Relaxed structures: LiOH

Biaxial strain was applied to LiOH in the (001) plane. Positive strain is tensile. Indices refer to the conventional cell of the ordered crystal (P4/nmm). The atoms and the rest of the lattice relaxed, so that the only stress is the imposed one.

LiOH (P4/nmm), relaxed in r2SCAN+D3(BJ) (VASP) (doubtful: two programs disagree under rev-vdW-DF2):
{"group": "P4/nmm", "origin": 2, "cell": {"a": 3.476, "c": 4.066}, "sites": [["H", "2c", 0.25, 0.25, 0.0557], ["Li", "2b", 0.25, 0.75, 0.5], ["O", "2c", 0.25, 0.25, 0.2925]]}

LiOH (P4/nmm), relaxed in r2SCAN+D4 (VASP):
{"group": "P4/nmm", "origin": 2, "cell": {"a": 3.502, "c": 4.169}, "sites": [["H", "2c", 0.25, 0.25, 0.0653], ["Li", "2b", 0.25, 0.75, 0.5], ["O", "2c", 0.25, 0.25, 0.2964]]}

LiOH (P4/nmm), -2% biaxial strain in the (001) plane, relaxed in r2SCAN+D3(BJ) (VASP):
{"group": "P4/nmm", "origin": 2, "cell": {"a": 3.406, "c": 4.158}, "sites": [["H", "2c", 0.25, 0.25, 0.0576], ["Li", "2b", 0.25, 0.75, 0.5], ["O", "2c", 0.25, 0.25, 0.289]]}

LiOH (P4/nmm), -2% biaxial strain in the (001) plane, relaxed in rev-vdW-DF2 (VASP):
{"group": "P4/nmm", "origin": 2, "cell": {"a": 3.458, "c": 4.337}, "sites": [["H", "2c", 0.25, 0.25, 0.0721], ["Li", "2b", 0.25, 0.75, 0.5], ["O", "2c", 0.25, 0.25, 0.2963]]}

LiOH (P4/nmm), -2% biaxial strain in the (001) plane, relaxed in LDA (Quantum ESPRESSO):
{"group": "P4/nmm", "origin": 2, "cell": {"a": 3.36, "c": 4.134}, "sites": [["H", "2c", 0.25, 0.25, 0.051], ["Li", "2b", 0.25, 0.75, 0.5], ["O", "2c", 0.25, 0.25, 0.2888]]}

LiOH (P4/nmm), -2% biaxial strain in the (001) plane, relaxed in r2SCAN+D4 (VASP):
{"group": "P4/nmm", "origin": 2, "cell": {"a": 3.432, "c": 4.248}, "sites": [["H", "2c", 0.25, 0.25, 0.0665], ["Li", "2b", 0.25, 0.75, 0.5], ["O", "2c", 0.25, 0.25, 0.2931]]}

LiOH (P4/nmm), -1% biaxial strain in the (001) plane, relaxed in r2SCAN+D3(BJ) (VASP):
{"group": "P4/nmm", "origin": 2, "cell": {"a": 3.441, "c": 4.111}, "sites": [["H", "2c", 0.25, 0.25, 0.0566], ["Li", "2b", 0.25, 0.75, 0.5], ["O", "2c", 0.25, 0.25, 0.2907]]}

LiOH (P4/nmm), -1% biaxial strain in the (001) plane, relaxed in rev-vdW-DF2 (VASP):
{"group": "P4/nmm", "origin": 2, "cell": {"a": 3.494, "c": 4.305}, "sites": [["H", "2c", 0.25, 0.25, 0.0721], ["Li", "2b", 0.25, 0.75, 0.5], ["O", "2c", 0.25, 0.25, 0.2981]]}

LiOH (P4/nmm), -1% biaxial strain in the (001) plane, relaxed in LDA (Quantum ESPRESSO):
{"group": "P4/nmm", "origin": 2, "cell": {"a": 3.394, "c": 4.099}, "sites": [["H", "2c", 0.25, 0.25, 0.0508], ["Li", "2b", 0.25, 0.75, 0.5], ["O", "2c", 0.25, 0.25, 0.2907]]}

LiOH (P4/nmm), -1% biaxial strain in the (001) plane, relaxed in r2SCAN+D4 (VASP):
{"group": "P4/nmm", "origin": 2, "cell": {"a": 3.467, "c": 4.211}, "sites": [["H", "2c", 0.25, 0.25, 0.0661], ["Li", "2b", 0.25, 0.75, 0.5], ["O", "2c", 0.25, 0.25, 0.2948]]}

LiOH (P4/nmm), +1% biaxial strain in the (001) plane, relaxed in r2SCAN+D3(BJ) (VASP):
{"group": "P4/nmm", "origin": 2, "cell": {"a": 3.51, "c": 4.033}, "sites": [["H", "2c", 0.25, 0.25, 0.0556], ["Li", "2b", 0.25, 0.75, 0.5], ["O", "2c", 0.25, 0.25, 0.2944]]}

LiOH (P4/nmm), +1% biaxial strain in the (001) plane, relaxed in rev-vdW-DF2 (VASP):
{"group": "P4/nmm", "origin": 2, "cell": {"a": 3.564, "c": 4.234}, "sites": [["H", "2c", 0.25, 0.25, 0.0718], ["Li", "2b", 0.25, 0.75, 0.5], ["O", "2c", 0.25, 0.25, 0.3016]]}

LiOH (P4/nmm), +1% biaxial strain in the (001) plane, relaxed in LDA (Quantum ESPRESSO):
{"group": "P4/nmm", "origin": 2, "cell": {"a": 3.463, "c": 4.017}, "sites": [["H", "2c", 0.25, 0.25, 0.0493], ["Li", "2b", 0.25, 0.75, 0.5], ["O", "2c", 0.25, 0.25, 0.2941]]}

LiOH (P4/nmm), +1% biaxial strain in the (001) plane, relaxed in r2SCAN+D4 (VASP):
{"group": "P4/nmm", "origin": 2, "cell": {"a": 3.537, "c": 4.126}, "sites": [["H", "2c", 0.25, 0.25, 0.0645], ["Li", "2b", 0.25, 0.75, 0.5], ["O", "2c", 0.25, 0.25, 0.298]]}

LiOH (P4/nmm), +2% biaxial strain in the (001) plane, relaxed in r2SCAN+D3(BJ) (VASP) (doubtful: two programs disagree under rev-vdW-DF2):
{"group": "P4/nmm", "origin": 2, "cell": {"a": 3.545, "c": 3.96}, "sites": [["H", "2c", 0.25, 0.25, 0.0522], ["Li", "2b", 0.25, 0.75, 0.5], ["O", "2c", 0.25, 0.25, 0.2954]]}

LiOH (P4/nmm), +2% biaxial strain in the (001) plane, relaxed in rev-vdW-DF2 (VASP) (doubtful: two programs disagree under rev-vdW-DF2):
{"group": "P4/nmm", "origin": 2, "cell": {"a": 3.599, "c": 4.192}, "sites": [["H", "2c", 0.25, 0.25, 0.0711], ["Li", "2b", 0.25, 0.75, 0.5], ["O", "2c", 0.25, 0.25, 0.3033]]}

LiOH (P4/nmm), +2% biaxial strain in the (001) plane, relaxed in LDA (Quantum ESPRESSO):
{"group": "P4/nmm", "origin": 2, "cell": {"a": 3.497, "c": 3.968}, "sites": [["H", "2c", 0.25, 0.25, 0.0478], ["Li", "2b", 0.25, 0.75, 0.5], ["O", "2c", 0.25, 0.25, 0.2957]]}

LiOH (P4/nmm), +2% biaxial strain in the (001) plane, relaxed in r2SCAN+D4 (VASP):
{"group": "P4/nmm", "origin": 2, "cell": {"a": 3.572, "c": 4.077}, "sites": [["H", "2c", 0.25, 0.25, 0.0632], ["Li", "2b", 0.25, 0.75, 0.5], ["O", "2c", 0.25, 0.25, 0.2996]]}

LiOH (P4/nmm), +2% biaxial strain in the (001) plane, other dimensions held, relaxed in r2SCAN+D3(BJ) (VASP):
{"group": "P4/nmm", "origin": 2, "cell": {"a": 3.545, "c": 4.067}, "sites": [["H", "2c", 0.25, 0.25, 0.0616], ["Li", "2b", 0.25, 0.75, 0.5], ["O", "2c", 0.25, 0.25, 0.2985]]}

LiOH (P4/nmm), +2% biaxial strain in the (001) plane, other dimensions held, relaxed in rev-vdW-DF2 (VASP):
{"group": "P4/nmm", "origin": 2, "cell": {"a": 3.599, "c": 4.27}, "sites": [["H", "2c", 0.25, 0.25, 0.0778], ["Li", "2b", 0.25, 0.75, 0.5], ["O", "2c", 0.25, 0.25, 0.3058]]}

LiOH (P4/nmm), +2% biaxial strain in the (001) plane, other dimensions held, relaxed in LDA (Quantum ESPRESSO):
{"group": "P4/nmm", "origin": 2, "cell": {"a": 3.497, "c": 4.06}, "sites": [["H", "2c", 0.25, 0.25, 0.0562], ["Li", "2b", 0.25, 0.75, 0.5], ["O", "2c", 0.25, 0.25, 0.2985]]}

LiOH (P4/nmm), +2% biaxial strain in the (001) plane, other dimensions held, relaxed in r2SCAN+D4 (VASP):
{"group": "P4/nmm", "origin": 2, "cell": {"a": 3.572, "c": 4.169}, "sites": [["H", "2c", 0.25, 0.25, 0.0712], ["Li", "2b", 0.25, 0.75, 0.5], ["O", "2c", 0.25, 0.25, 0.3024]]}
